Relaxed structures: In8P5As2Sb

One point defect at a time was put into In8P5As2Sb: P vacancy (site 1 of 2); In vacancy (site 2 of 4); Sb-on-In antisite (site 2 of 4). The perfect cell has 32 atoms. Its lattice was held, and the atoms relaxed.

In8P5As2Sb (Amm2), relaxed in r2SCAN+rVV10:
{"group": "Amm2", "cell": {"a": 8.506, "b": 8.502, "c": 12.025}, "sites": [["As", "2a", 0, 0, 0.6257], ["As", "2b", 0.5, 0, 0.1248], ["In", "4c", 0.2379, 0, 0.4912], ["In", "4c", 0.2442, 0, 0.9987], ["In", "4d", 0, 0.2462, 0.249], ["In", "4e", 0.5, 0.2407, 0.2613], ["P", "2a", 0, 0, 0.1249], ["P", "8f", 0.2444, 0.2491, 0.8749], ["Sb", "2b", 0.5, 0, 0.6248]]}

A neutral P vacancy (site 1 of 2) in In8P5As2Sb (Amm2), 32-atom cell, relaxed in r2SCAN:
{"group": "Pmm2", "cell": {"a": 8.538, "b": 8.543, "c": 12.067}, "sites": [["As", "1a", 0, 0, 0.6254], ["As", "1b", 0, 0.5, 0.1259], ["As", "1c", 0.5, 0, 0.1291], ["As", "1d", 0.5, 0.5, 0.6257], ["In", "2e", 0.227, 0, 0.2372], ["In", "2e", 0.2536, 0, 0.7489], ["In", "2f", 0.2409, 0.5, 0.2624], ["In", "2f", 0.2578, 0.5, 0.7644], ["In", "2g", 0, 0.2339, 0.0058], ["In", "2g", 0, 0.2385, 0.4907], ["In", "2h", 0.5, 0.2357, 0.9931], ["In", "2h", 0.5, 0.242, 0.4954], ["P", "1c", 0.5, 0, 0.6241], ["P", "4i", 0.248, 0.2417, 0.8779], ["P", "4i", 0.2481, 0.2412, 0.3716], ["Sb", "1b", 0, 0.5, 0.6261], ["Sb", "1d", 0.5, 0.5, 0.125]]}

A neutral P vacancy (site 1 of 2) in In8P5As2Sb (Amm2), 32-atom cell, relaxed in PBEsol:
{"group": "Pmm2", "cell": {"a": 8.498, "b": 8.5, "c": 12.025}, "sites": [["As", "1a", 0, 0, 0.3747], ["As", "1b", 0, 0.5, 0.87], ["As", "1c", 0.5, 0, 0.8747], ["As", "1d", 0.5, 0.5, 0.374], ["In", "2e", 0.2308, 0, 0.9929], ["In", "2e", 0.2385, 0, 0.5097], ["In", "2f", 0.2353, 0.5, 0.0069], ["In", "2f", 0.2417, 0.5, 0.505], ["In", "2g", 0, 0.2246, 0.764], ["In", "2g", 0, 0.2538, 0.251], ["In", "2h", 0.5, 0.2406, 0.7378], ["In", "2h", 0.5, 0.2572, 0.2349], ["P", "1b", 0, 0.5, 0.3761], ["P", "4i", 0.2409, 0.248, 0.6289], ["P", "4i", 0.2414, 0.2477, 0.1216], ["Sb", "1c", 0.5, 0, 0.3739], ["Sb", "1d", 0.5, 0.5, 0.8751]]}

A neutral P vacancy (site 1 of 2) in In8P5As2Sb (Amm2), 32-atom cell, relaxed in r2SCAN+rVV10:
{"group": "Pmm2", "cell": {"a": 8.502, "b": 8.506, "c": 12.025}, "sites": [["As", "1a", 0, 0, 0.6254], ["As", "1b", 0, 0.5, 0.1258], ["As", "1c", 0.5, 0, 0.13], ["As", "1d", 0.5, 0.5, 0.6255], ["In", "2e", 0.2243, 0, 0.2354], ["In", "2e", 0.2536, 0, 0.749], ["In", "2f", 0.2408, 0.5, 0.2626], ["In", "2f", 0.2576, 0.5, 0.7649], ["In", "2g", 0, 0.2321, 0.0072], ["In", "2g", 0, 0.2384, 0.4905], ["In", "2h", 0.5, 0.2352, 0.9933], ["In", "2h", 0.5, 0.2417, 0.4949], ["P", "1c", 0.5, 0, 0.6241], ["P", "4i", 0.2475, 0.2414, 0.8784], ["P", "4i", 0.2479, 0.2404, 0.371], ["Sb", "1b", 0, 0.5, 0.6261], ["Sb", "1d", 0.5, 0.5, 0.125]]}

A neutral In vacancy (site 2 of 4) in In8P5As2Sb (Amm2), 32-atom cell, relaxed in r2SCAN:
31
Lattice="0 -8.5381 0 8.5426 0 0 0 0 12.0669" pbc="T T T"
In 2.154 0 0.001
In 6.556 0 0.011
As 4.344 0 1.538
As 0.092 -4.269 1.584
Sb 4.343 -4.269 1.576
P 0.067 0 1.563
In 8.492 -6.47 3.098
In 8.492 -2.068 3.098
In 4.318 -6.506 3.217
In 4.318 -2.033 3.217
P 2.094 -6.454 4.608
P 2.094 -2.084 4.608
P 6.421 -6.479 4.708
P 6.421 -2.059 4.708
In 2.166 -4.269 6.131
In 6.452 -4.269 6.069
Sb 2.354 0 6.149
In 6.193 0 6.361
As 0.073 0 7.544
P 0.043 -4.269 7.581
As 4.336 -4.269 7.656
In 4.48 -6.669 8.95
In 4.48 -1.87 8.95
In 0.155 -6.367 9.1
In 0.155 -2.172 9.1
P 2.293 -6.455 10.514
P 2.293 -2.083 10.514
P 6.568 -6.437 10.554
P 6.568 -2.102 10.554
In 2.17 -4.269 11.918
In 6.582 -4.269 11.969

A neutral In vacancy (site 2 of 4) in In8P5As2Sb (Amm2), 32-atom cell, relaxed in PBEsol:
31
Lattice="0 -8.5002 0 8.498 0 0 0 0 12.0247" pbc="T T T"
In 2.14 0 0.006
In 6.517 0 0.012
As 4.32 0 1.534
As 0.085 -4.25 1.563
Sb 4.32 -4.25 1.573
P 0.065 0 1.558
In 8.463 -6.442 3.087
In 8.463 -2.058 3.087
In 4.295 -6.478 3.21
In 4.295 -2.023 3.21
P 2.096 -6.419 4.6
P 2.096 -2.081 4.6
P 6.396 -6.435 4.682
P 6.396 -2.065 4.682
In 2.16 -4.25 6.102
In 6.419 -4.25 6.062
Sb 2.376 0 6.141
In 6.184 0 6.288
As 0.077 0 7.517
P 0.046 -4.25 7.553
As 4.31 -4.25 7.647
In 4.433 -6.647 8.946
In 4.433 -1.853 8.946
In 0.145 -6.336 9.061
In 0.145 -2.164 9.061
P 2.27 -6.427 10.48
P 6.523 -6.414 10.51
P 2.27 -2.073 10.48
P 6.523 -2.086 10.51
In 2.158 -4.25 11.875
In 6.531 -4.25 11.911

A neutral In vacancy (site 2 of 4) in In8P5As2Sb (Amm2), 32-atom cell, relaxed in r2SCAN+rVV10:
31
Lattice="0 -8.5015 0 8.5061 0 0 0 0 12.0255" pbc="T T T"
In 2.147 0 0
In 6.527 0 0.01
As 4.325 0 1.532
As 0.096 -4.251 1.578
Sb 4.329 -4.251 1.573
P 0.067 0 1.555
In 8.448 -6.445 3.09
In 8.448 -2.057 3.09
In 4.3 -6.479 3.211
In 4.3 -2.023 3.211
P 2.082 -6.426 4.592
P 2.082 -2.075 4.592
P 6.389 -6.462 4.704
P 6.389 -2.039 4.704
In 6.422 -4.251 6.043
In 2.156 -4.251 6.106
Sb 2.348 0 6.132
In 6.128 0 6.379
As 0.068 0 7.513
P 0.041 -4.251 7.553
As 4.317 -4.251 7.631
In 4.469 -6.647 8.908
In 4.469 -1.855 8.908
In 0.16 -6.342 9.064
In 0.16 -2.16 9.064
P 2.295 -6.43 10.471
P 6.541 -6.411 10.513
P 2.295 -2.072 10.471
P 6.541 -2.091 10.513
In 2.168 -4.251 11.873
In 6.555 -4.251 11.924

A neutral Sb-on-In antisite (site 2 of 4) in In8P5As2Sb (Amm2), 32-atom cell, relaxed in r2SCAN:
32
Lattice="0 -8.5381 0 8.5426 0 0 0 0 12.0669" pbc="T T T"
In 2.09 0 0.005
In 6.462 0 0.025
Sb 4.264 -4.269 1.471
As 8.535 -4.269 1.48
P 0.016 0 1.533
As 4.268 0 1.532
In 0.013 -6.412 2.995
In 0.013 -2.126 2.995
In 4.294 -6.459 3.141
In 4.294 -2.079 3.141
P 6.47 -6.372 4.509
P 2.113 -6.255 4.505
P 2.113 -2.283 4.505
P 6.47 -2.166 4.509
Sb 1.991 0 5.846
In 6.494 0 5.84
In 6.476 -4.269 6.031
In 2.108 -4.269 6.106
Sb 4.295 0 7.522
P 0.001 -4.269 7.565
As 4.303 -4.269 7.566
As 8.451 0 7.565
In 8.529 -6.36 9.069
In 8.529 -2.179 9.069
In 4.261 -6.318 9.207
In 4.261 -2.22 9.207
P 2.081 -6.426 10.558
P 6.441 -6.431 10.57
P 2.081 -2.113 10.558
P 6.441 -2.107 10.57
In 2.025 -4.269 11.937
In 6.496 -4.269 11.939

A neutral Sb-on-In antisite (site 2 of 4) in In8P5As2Sb (Amm2), 32-atom cell, relaxed in PBEsol:
32
Lattice="0 -8.5002 0 8.498 0 0 0 0 12.0247" pbc="T T T"
In 2.076 0 0.003
In 6.429 0 0.026
Sb 4.236 -4.25 1.466
As 8.496 -4.25 1.478
P 0.015 0 1.528
As 4.243 0 1.526
In 0.011 -6.387 2.985
In 0.011 -2.113 2.985
In 4.261 -6.432 3.133
In 4.261 -2.068 3.133
P 6.431 -6.338 4.487
P 2.093 -6.231 4.498
P 2.093 -2.269 4.498
P 6.431 -2.162 4.487
Sb 2.003 0 5.831
In 6.468 0 5.8
In 6.44 -4.25 6.008
In 2.091 -4.25 6.092
As 4.281 -4.25 7.542
P 8.492 -4.25 7.541
Sb 4.3 0 7.501
As 8.413 0 7.524
In 8.485 -6.333 9.034
In 8.485 -2.167 9.034
In 4.241 -6.29 9.179
In 4.241 -2.21 9.179
P 2.07 -6.401 10.519
P 6.411 -6.404 10.536
P 2.07 -2.1 10.519
P 6.411 -2.096 10.536
In 2.014 -4.25 11.886
In 6.464 -4.25 11.899

A neutral Sb-on-In antisite (site 2 of 4) in In8P5As2Sb (Amm2), 32-atom cell, relaxed in r2SCAN+rVV10:
32
Lattice="0 -8.5015 0 8.5061 0 0 0 0 12.0255" pbc="T T T"
In 2.099 0 0.013
In 6.448 0 0.024
Sb 4.239 -4.251 1.48
As 8.463 -4.251 1.459
P 0.034 0 1.534
As 4.275 0 1.534
In 0.059 -6.374 2.982
In 0.059 -2.127 2.982
In 4.34 -6.433 3.136
In 4.34 -2.069 3.136
P 6.495 -6.355 4.515
P 2.168 -6.203 4.456
P 2.168 -2.298 4.456
P 6.495 -2.147 4.515
Sb 1.821 0 5.745
In 6.42 0 5.875
In 6.487 -4.251 6.015
In 2.14 -4.251 6.08
Sb 4.112 0 7.413
As 4.319 -4.251 7.544
P 0.037 -4.251 7.55
As 8.333 0 7.64
In 4.219 -6.314 9.145
In 8.483 -6.324 9.063
In 4.219 -2.187 9.145
In 8.483 -2.178 9.063
P 2.073 -6.396 10.534
P 6.383 -6.411 10.527
P 2.073 -2.105 10.534
P 6.383 -2.09 10.527
In 2.008 -4.251 11.911
In 6.422 -4.251 11.877
